Relaxed structures: CuMnBiSe3

Films of CuMnBiSe3 were cut with (001), (010) or (100) faces. Each has the bulk's composition, and bare surfaces. Indices refer to the conventional cell of the ordered crystal (P21/m). The in-plane lattice was held at the bulk's, and all atoms relaxed.

CuMnBiSe3 (P21/m), spin-polarized, not the ground state, relaxed in PBEsol:
{"group": "P2_1/m", "cell": {"a": 7.859, "b": 3.921, "c": 8.614, "beta": 106.54}, "sites": [["Bi", "2e", 0.2947, 0.75, 0.2752], ["Cu", "2e", 0.4143, 0.75, 0.9253], ["Mn", "2e", 0.1853, 0.25, 0.6729], ["Se", "2e", 0.0609, 0.25, 0.3616], ["Se", "2e", 0.2516, 0.25, 0.9763], ["Se", "2e", 0.4038, 0.75, 0.6352]]}

The (001) surface of CuMnBiSe3 (P21/m), 16.5 Å film, spin-polarized, not the ground state, relaxed in HSE06:
24
Lattice="8.1261 0 0 0 4.0556 0 0 0 27.2597" pbc="T T F"
Se 1.032 3.042 6.229
Se 5.243 3.042 6.373
Mn 7.615 1.014 6.877
Bi 3.472 1.014 7.22
Cu 0.913 3.042 8.664
Se 7.607 1.014 9.431
Se 3.296 3.042 9.617
Cu 1.876 1.014 9.953
Bi 7.293 3.042 11.848
Mn 3.261 3.042 12.243
Se 5.259 1.014 12.4
Se 1.369 1.014 12.506
Se 7.365 3.042 14.754
Se 3.475 3.042 14.86
Mn 5.473 1.014 15.017
Bi 1.441 1.014 15.412
Cu 6.858 3.042 17.306
Se 5.439 1.014 17.643
Se 1.128 3.042 17.829
Cu 7.821 1.014 18.595
Bi 5.262 3.042 20.04
Mn 1.12 3.042 20.383
Se 3.491 1.014 20.887
Se 7.703 1.014 21.031

The (001) surface of CuMnBiSe3 (P21/m), 16.5 Å film, spin-polarized, not the ground state, relaxed in PBEsol:
24
Lattice="7.8581 0 0 0 3.921 0 0 0 27.2597" pbc="T T F"
Se 1.106 2.941 6.307
Se 5.394 2.941 6.445
Mn 7.219 0.98 6.906
Bi 3.367 0.98 7.283
Cu 1.11 2.941 8.678
Se 7.478 0.98 9.412
Se 3.414 2.941 9.708
Cu 1.972 0.98 10.063
Bi 7.077 2.941 11.738
Mn 3.169 2.941 12.271
Se 5.012 0.98 12.42
Se 1.381 0.98 12.501
Se 3.434 2.941 14.84
Se 7.066 2.941 14.759
Mn 5.277 0.98 14.988
Bi 1.369 0.98 15.522
Cu 6.474 2.941 17.197
Se 5.033 0.98 17.552
Se 0.968 2.941 17.847
Cu 7.336 0.98 18.581
Bi 5.079 2.941 19.977
Mn 1.227 2.941 20.353
Se 3.052 0.98 20.815
Se 7.341 0.98 20.953

The (001) surface of CuMnBiSe3 (P21/m), 16.5 Å film, spin-polarized, not the ground state, relaxed in r2SCAN:
24
Lattice="8.0941 0 0 0 4.042 0 0 0 27.2597" pbc="T T F"
Se 1.009 3.032 6.261
Se 5.32 3.032 6.417
Mn 7.515 1.011 6.88
Bi 3.471 1.011 7.232
Cu 1.008 3.032 8.66
Se 7.62 1.011 9.417
Se 3.315 3.032 9.672
Cu 1.905 1.011 9.927
Bi 7.28 3.032 11.819
Mn 3.269 3.032 12.288
Se 5.208 1.011 12.373
Se 1.408 1.011 12.478
Se 7.292 3.032 14.781
Se 3.492 3.032 14.887
Mn 5.43 1.011 14.972
Bi 1.42 1.011 15.441
Cu 6.795 3.032 17.333
Se 5.385 1.011 17.588
Se 1.08 3.032 17.843
Cu 7.692 1.011 18.6
Bi 5.229 3.032 20.027
Mn 1.185 3.032 20.38
Se 3.38 1.011 20.842
Se 7.691 1.011 20.999

The (010) surface of CuMnBiSe3 (P21/m), 7.9 Å film, spin-polarized, not the ground state, relaxed in HSE06:
24
Lattice="8.6257 0.0692 0 -2.168 7.8323 0 0 0 18.8912" pbc="T T F"
Se 3.456 0.861 5.758
Se 2.069 4.581 5.884
Se 7.953 2.142 6.395
Cu -0.311 4.358 6.822
Bi 4.853 5.486 6.953
Mn 5.583 1.426 7.082
Mn 1.223 6.606 7.266
Bi 2.009 2.381 7.472
Se -1.214 6.081 8.13
Se 4.757 3.402 8.599
Se 3.462 7.123 8.566
Cu 7.281 2.892 8.658
Cu -0.823 5.01 10.233
Se 2.996 0.778 10.325
Se 1.701 4.499 10.292
Se 7.672 1.82 10.761
Bi 4.448 5.521 11.419
Mn 5.235 1.296 11.625
Mn 0.874 6.476 11.809
Bi 1.605 2.416 11.939
Cu 6.768 3.543 12.069
Se -1.495 5.76 12.496
Se 4.389 3.321 13.007
Se 3.002 7.041 13.133

The (010) surface of CuMnBiSe3 (P21/m), 7.9 Å film, spin-polarized, not the ground state, relaxed in PBEsol:
24
Lattice="8.6136 -0.0071 0 -2.2314 7.5346 0 0 0 18.8912" pbc="T T F"
Se 3.445 0.786 5.884
Se 1.875 4.455 6.168
Se 7.766 2.113 6.527
Bi 4.679 5.274 6.988
Mn 5.463 1.425 7.175
Cu -0.409 4.305 7.214
Mn 1.102 6.422 7.544
Bi 1.814 2.127 7.642
Se -1.391 6.165 8.182
Se 4.702 3.247 8.747
Se 3.352 6.934 8.676
Cu 7.094 2.672 8.852
Cu -0.711 4.856 10.04
Se 1.68 4.281 10.144
Se 3.03 0.593 10.215
Se 7.773 1.363 10.709
Bi 4.568 5.401 11.249
Mn 5.28 1.105 11.347
Cu 6.791 3.222 11.678
Mn 0.919 6.103 11.717
Bi 1.703 2.254 11.903
Se -1.384 5.414 12.364
Se 4.507 3.073 12.723
Se 2.937 6.741 13.007

The (010) surface of CuMnBiSe3 (P21/m), 7.9 Å film, spin-polarized, not the ground state, relaxed in r2SCAN:
24
Lattice="8.6096 0.0779 0 -2.1559 7.8026 0 0 0 18.8912" pbc="T T F"
Se 3.49 0.866 5.779
Se 2.015 4.583 5.948
Se 7.901 2.204 6.451
Bi 4.825 5.478 6.928
Cu -0.313 4.368 7.003
Mn 5.57 1.446 7.135
Mn 1.212 6.611 7.288
Bi 1.986 2.339 7.517
Se -1.218 6.171 8.148
Se 4.772 3.411 8.624
Se 3.448 7.117 8.57
Cu 7.232 2.902 8.734
Cu -0.778 4.979 10.157
Se 3.006 0.763 10.321
Se 1.681 4.47 10.267
Se 7.672 1.709 10.743
Bi 4.468 5.541 11.374
Mn 5.242 1.27 11.603
Mn 0.884 6.435 11.756
Cu 6.766 3.513 11.889
Bi 1.629 2.402 11.963
Se -1.447 5.676 12.44
Se 4.439 3.297 12.943
Se 2.964 7.014 13.112

The (100) surface of CuMnBiSe3 (P21/m), 15.1 Å film, spin-polarized, not the ground state, relaxed in HSE06:
24
Lattice="4.0556 0 0 0 8.6259 0 0 0 27.1806" pbc="T T F"
Se 1.014 3.26 6.133
Mn 1.014 5.451 7.508
Se 1.014 7.949 7.509
Bi 3.042 2.215 7.763
Cu 3.042 7.349 8.717
Se 3.042 4.67 9.011
Cu 1.014 7.863 10.095
Se 1.014 1.935 10.273
Se 3.042 7.25 11.314
Bi 1.014 4.485 11.404
Mn 3.042 1.111 11.847
Se 3.042 3.469 13.091
Se 1.014 0.7 14.09
Mn 1.014 3.058 15.333
Bi 3.042 8.31 15.777
Se 1.014 5.545 15.867
Se 3.042 2.234 16.907
Cu 3.042 4.932 17.085
Se 1.014 8.125 18.169
Cu 1.014 5.446 18.464
Bi 1.014 1.954 19.418
Se 3.042 4.846 19.671
Mn 3.042 7.344 19.672
Se 3.042 0.91 21.047

The (100) surface of CuMnBiSe3 (P21/m), 15.1 Å film, spin-polarized, not the ground state, relaxed in PBEsol:
24
Lattice="3.921 0 0 0 8.6136 0 0 0 27.1806" pbc="T T F"
Se 0.98 3.457 6.386
Mn 0.98 5.53 7.795
Se 0.98 7.992 7.757
Bi 2.941 2.233 7.989
Cu 2.941 7.197 8.951
Se 2.941 4.729 9.276
Cu 0.98 8.095 10.256
Se 0.98 1.963 10.42
Se 2.941 7.272 11.499
Bi 0.98 4.66 11.613
Mn 2.941 1.121 11.974
Se 2.941 3.399 13.249
Se 0.98 0.764 13.931
Mn 0.98 3.042 15.207
Bi 2.941 8.117 15.567
Se 0.98 5.504 15.682
Se 2.941 2.201 16.76
Cu 2.941 4.681 16.924
Se 0.98 8.048 17.904
Cu 0.98 5.58 18.23
Bi 0.98 1.93 19.192
Se 2.941 4.784 19.424
Mn 2.941 7.247 19.385
Se 2.941 0.707 20.794

The (100) surface of CuMnBiSe3 (P21/m), 15.1 Å film, spin-polarized, not the ground state, relaxed in r2SCAN:
24
Lattice="4.042 0 0 0 8.6097 0 0 0 27.1806" pbc="T T F"
Se 1.011 3.293 6.174
Mn 1.011 5.453 7.549
Se 1.011 7.935 7.536
Bi 3.032 2.216 7.813
Cu 3.032 7.302 8.763
Se 3.032 4.712 9.045
Cu 1.011 7.924 10.074
Se 1.011 1.925 10.331
Se 3.032 7.297 11.322
Bi 1.011 4.536 11.439
Mn 3.032 1.146 11.92
Se 3.032 3.492 13.151
Se 1.011 0.67 14.029
Mn 1.011 3.015 15.261
Bi 3.032 8.235 15.741
Se 1.011 5.474 15.858
Se 3.032 2.236 16.85
Cu 3.032 4.848 17.107
Se 1.011 8.059 18.135
Cu 1.011 5.469 18.417
Bi 1.011 1.946 19.367
Se 3.032 4.836 19.644
Mn 3.032 7.318 19.632
Se 3.032 0.868 21.006
